Relaxed structures: EuSb2O4I

In EuSb2O4I, every Sb atom was replaced by P, Y, In or La. Each began in the structure of EuSb2O4I, and the atoms and the lattice relaxed within its symmetry.

EuSb2O4I (P4/mmm), spin-polarized, relaxed in r2SCAN (our DFT code):
{"group": "P4/mmm", "cell": {"a": 3.842, "c": 9.751}, "sites": [["Eu", "1a", 0, 0, 0], ["I", "1b", 0, 0, 0.5], ["O", "4i", 0, 0.5, 0.1502], ["Sb", "2h", 0.5, 0.5, 0.2524]]}

EuP2O4I (P4/mmm), spin-polarized, unstable to distortion according to a learned potential, relaxed in r2SCAN (our DFT code):
{"group": "P4/mmm", "cell": {"a": 3.539, "c": 9.912}, "sites": [["Eu", "1a", 0, 0, 0], ["I", "1b", 0, 0, 0.5], ["O", "4i", 0, 0.5, 0.1632], ["P", "2h", 0.5, 0.5, 0.2353]]}

EuP2O4I (P4/mmm), spin-polarized, unstable to distortion according to a learned potential, relaxed in HSE06 (our DFT code):
{"group": "P4/mmm", "cell": {"a": 3.573, "c": 9.144}, "sites": [["Eu", "1a", 0, 0, 0], ["I", "1b", 0, 0, 0.5], ["O", "4i", 0, 0.5, 0.1655], ["P", "2h", 0.5, 0.5, 0.2496]]}

EuY2O4I (P4/mmm), spin-polarized, unstable to distortion according to a learned potential, relaxed in r2SCAN (our DFT code):
{"group": "P4/mmm", "cell": {"a": 3.972, "c": 9.335}, "sites": [["Eu", "1a", 0, 0, 0], ["I", "1b", 0, 0, 0.5], ["O", "4i", 0, 0.5, 0.1517], ["Y", "2h", 0.5, 0.5, 0.2451]]}

EuY2O4I (P4/mmm), spin-polarized, unstable to distortion according to a learned potential, relaxed in HSE06 (our DFT code):
{"group": "P4/mmm", "cell": {"a": 3.962, "c": 9.377}, "sites": [["Eu", "1a", 0, 0, 0], ["I", "1b", 0, 0, 0.5], ["O", "4i", 0, 0.5, 0.1504], ["Y", "2h", 0.5, 0.5, 0.2428]]}

EuIn2O4I (P4/mmm), spin-polarized, unstable to distortion according to a learned potential, relaxed in r2SCAN (our DFT code):
{"group": "P4/mmm", "cell": {"a": 3.939, "c": 9.111}, "sites": [["Eu", "1a", 0, 0, 0], ["I", "1b", 0, 0, 0.5], ["In", "2h", 0.5, 0.5, 0.2407], ["O", "4i", 0, 0.5, 0.1563]]}

EuIn2O4I (P4/mmm), spin-polarized, unstable to distortion according to a learned potential, relaxed in HSE06 (our DFT code):
{"group": "P4/mmm", "cell": {"a": 3.928, "c": 9.144}, "sites": [["Eu", "1a", 0, 0, 0], ["I", "1b", 0, 0, 0.5], ["In", "2h", 0.5, 0.5, 0.2386], ["O", "4i", 0, 0.5, 0.1552]]}

EuLa2O4I (P4/mmm), spin-polarized, relaxed in LDA+U (VASP):
{"group": "P4/mmm", "cell": {"a": 4.014, "c": 9.392}, "sites": [["Eu", "1a", 0, 0, 0], ["I", "1b", 0, 0, 0.5], ["La", "2h", 0.5, 0.5, 0.256], ["O", "4i", 0, 0.5, 0.146]]}

EuLa2O4I (P4/mmm), spin-polarized, relaxed in r2SCAN (our DFT code):
{"group": "P4/mmm", "cell": {"a": 4.09, "c": 9.71}, "sites": [["Eu", "1a", 0, 0, 0], ["I", "1b", 0, 0, 0.5], ["La", "2h", 0.5, 0.5, 0.2496], ["O", "4i", 0, 0.5, 0.144]]}

EuLa2O4I (P4/mmm), spin-polarized, relaxed in HSE06 (our DFT code):
{"group": "P4/mmm", "cell": {"a": 4.076, "c": 9.766}, "sites": [["Eu", "1a", 0, 0, 0], ["I", "1b", 0, 0, 0.5], ["La", "2h", 0.5, 0.5, 0.2473], ["O", "4i", 0, 0.5, 0.1427]]}

EuY2O4I (P4/mmm), held on the lattice of EuSb2O4I, spin-polarized, relaxed in PBEsol (our DFT code):
{"group": "P4/mmm", "cell": {"a": 3.832, "c": 9.361}, "sites": [["Eu", "1a", 0, 0, 0], ["I", "1b", 0, 0, 0.5], ["O", "4i", 0, 0.5, 0.1523], ["Y", "2h", 0.5, 0.5, 0.2518]]}

EuY2O4I (P4/mmm), held on the lattice of EuSb2O4I, spin-polarized, relaxed in r2SCAN (our DFT code):
{"group": "P4/mmm", "cell": {"a": 3.842, "c": 9.751}, "sites": [["Eu", "1a", 0, 0, 0], ["I", "1b", 0, 0, 0.5], ["O", "4i", 0, 0.5, 0.1486], ["Y", "2h", 0.5, 0.5, 0.2453]]}

EuY2O4I (P4/mmm), held on the lattice of EuSb2O4I, spin-polarized, relaxed in HSE06 (our DFT code):
{"group": "P4/mmm", "cell": {"a": 3.835, "c": 9.523}, "sites": [["Eu", "1a", 0, 0, 0], ["I", "1b", 0, 0, 0.5], ["O", "4i", 0, 0.5, 0.1503], ["Y", "2h", 0.5, 0.5, 0.2477]]}
